Relaxed structures: ThSiTe

Superlattices of ThSiTe and ThGeTe were built with (001) interfaces. Each has n planes of Si and then n of Ge, and n was varied. Indices refer to the conventional cell of the ordered crystal (I4/mmm). Each stands free: its atoms and lattice relaxed, so the two kinds of layer share one in-plane lattice. The two pure crystals are given unstrained, in the same structure.

ThSiTe (I4/mmm), unstable to distortion according to a learned potential, relaxed in r2SCAN:
{"group": "I4/mmm", "cell": {"a": 4.164, "c": 18.635}, "sites": [["Si", "4c", 0, 0.5, 0], ["Te", "4e", 0, 0, 0.3115], ["Th", "4e", 0, 0, 0.1199]]}

ThSiTe (I4/mmm), unstable to distortion according to a learned potential, relaxed in PBEsol:
{"group": "I4/mmm", "cell": {"a": 4.113, "c": 18.211}, "sites": [["Si", "4c", 0, 0.5, 0], ["Te", "4e", 0, 0, 0.3101], ["Th", "4e", 0, 0, 0.1214]]}

Th2SiGeTe2 (P4/mmm), 1 + 1 superlattice, unstable to distortion according to a learned potential, relaxed in PBEsol:
{"group": "P4/mmm", "cell": {"a": 4.144, "c": 18.124}, "sites": [["Ge", "2f", 0, 0.5, 0], ["Si", "2e", 0, 0.5, 0.5], ["Te", "2g", 0, 0, 0.3118], ["Te", "2h", 0.5, 0.5, 0.1905], ["Th", "2g", 0, 0, 0.124], ["Th", "2h", 0.5, 0.5, 0.3789]]}

Th2SiGeTe2 (P4/nmm), 2 + 2 superlattice, relaxed in PBEsol:
{"group": "P4/nmm", "origin": 2, "cell": {"a": 4.145, "c": 36.308}, "sites": [["Ge", "4f", 0.25, 0.75, 0.3744], ["Si", "4f", 0.25, 0.75, 0.1244], ["Te", "2c", 0.25, 0.25, 0.0303], ["Te", "2c", 0.25, 0.25, 0.2186], ["Te", "2c", 0.25, 0.25, 0.5302], ["Te", "2c", 0.25, 0.25, 0.7209], ["Th", "2c", 0.25, 0.25, 0.3124], ["Th", "2c", 0.25, 0.25, 0.4363], ["Th", "2c", 0.25, 0.25, 0.8151], ["Th", "2c", 0.25, 0.25, 0.9362]]}

ThGeTe (I4/mmm), relaxed in r2SCAN:
{"group": "I4/mmm", "cell": {"a": 4.231, "c": 18.406}, "sites": [["Ge", "4c", 0, 0.5, 0], ["Te", "4e", 0, 0, 0.3113], ["Th", "4e", 0, 0, 0.1224]]}
